Hf2NbC3 (Immm)

This crystal was derived from HfC (Fm-3m) by replacing 33.3% of the Hf by Nb in an ordered pattern.

Method
The geometry is from PBEsol (VASP, 520 eV cutoff) under symmetry constraints. Values from the machine-learned potential PET-OMat-S follow a separate relaxation.

Computing times, on virtual CPUs of a shared server
Method | k-points | Work | Runs | Total CPU time
PBEsol (VASP) | 12×12×12 | 4 cells of 6 atoms, relaxed, some with phonons and plasma energy | 58 | 19 h
r2SCAN (VASP) | 12×12×12 | 3 cells of 6 atoms, fixed geometry | 6 | 35 min
PET-OMat-S | n/a | 4 cells of 6 atoms, relaxed, some with phonons and elastic constants | 93 | 0.6 min
This crystal was computed as one of a series. A total includes any relaxation, mostly from another method's geometry, and further runs for band edges, spin states, other properties or references, whose cells and meshes can differ.

The formation energy's elemental references include diamond-cubic C. The plasma energy is the unscreened one, from the bands' slopes on the Fermi surface, which was sampled on a fine grid of its own, and not on the k-mesh. It is not the plasmon's energy, which is shifted by transitions between bands. Among metals that have been measured, Drude fits to optical data mostly come within 10% of such values for simple and noble metals. They are up to about 40% lower for transition metals and their compounds, and lower still for strongly correlated ones. The mean over directions is a root mean square. Spin-orbit coupling can matter with Hf: in tests on metals with 5d elements, it lowered the plasma energy by 5% typically and 17% at most. The product ρλ of resistivity and mean free path follows from the Fermi surface alone, which was sampled on a fine grid of its own, and not on the k-mesh. It assumes one mean free path λ for all electrons, and gives neither ρ nor λ by itself. The smaller it is, the less resistivity a thin film's or wire's surfaces add. As a guide to real films it is rough: among metals that have been measured, fits to resistivity against thickness match it for some, and are larger for most, at times tenfold. The mean over directions is a harmonic one. Spin-orbit coupling can matter with Hf: in tests on W and Pt, it raised ρλ by 10 to 25%.

Structure
data_Hf2NbC3
_symmetry_space_group_name_H-M 'Immm'
_symmetry_Int_Tables_number 71
_cell_length_a 3.215
_cell_length_b 4.545
_cell_length_c 9.654
_cell_angle_alpha 90
_cell_angle_beta 90
_cell_angle_gamma 90
loop_
_atom_site_label
_atom_site_fract_x
_atom_site_fract_y
_atom_site_fract_z
C1 0.5 0 0.1634
C2 0 0.5 0
Nb1 0 0 0
Hf1 0 0 0.333

Properties
Property | Method and value
Formation energy (eV/atom) | PBEsol gives −0.921, PET-OMat-S gives −0.867
Volume per atom (Å³) | PBEsol gives 11.76, PET-OMat-S gives 12.11
Drude plasma energy (mean over directions), in eV | PBEsol gives 5.31
Resistivity times mean free path, ρλ (mean over directions), in 10⁻¹⁶ Ω m² | PBEsol gives 12.3

It has no band gap in PBEsol, and the states at the Fermi level are mainly Nb d, Hf d and C p.

Stability
At 0 K, PBEsol finds no imaginary vibration at the zone centre. Its PBEsol energy of mixing from HfC and NbC in the Fm-3m structure is −18 meV/atom.